Relaxed structures: Pb2ZrSnO6

In Pb2ZrSnO6, every Zr atom was replaced by Ti or Hf. Each began in the structure of Pb2ZrSnO6, and the atoms and the lattice relaxed within its symmetry.

Pb2ZrSnO6 (R3m), unstable to distortion according to a learned potential, relaxed in PBE (Quantum ESPRESSO):
{"group": "R3m", "cell": {"a": 5.883, "c": 14.662}, "sites": [["O", "9b", 0.0137, 0.5068, 0.7543], ["O", "9b", 0.0151, 0.5075, 0.2526], ["Pb", "3a", 0, 0, 0.2139], ["Pb", "3a", 0, 0, 0.7167], ["Sn", "3a", 0, 0, 0.4917], ["Zr", "3a", 0, 0, 0.9892]]}

Pb2TiSnO6 (R3m), held on the lattice of Pb2ZrSnO6, relaxed in PBE (Quantum ESPRESSO):
{"group": "R3m", "cell": {"a": 5.883, "c": 14.662}, "sites": [["O", "9b", 0.0186, 0.5093, 0.7545], ["O", "9b", 0.168, 0.3361, 0.5896], ["Pb", "3a", 0, 0, 0.21], ["Pb", "3a", 0, 0, 0.7181], ["Sn", "3a", 0, 0, 0.4887], ["Ti", "3a", 0, 0, 0.9831]]}
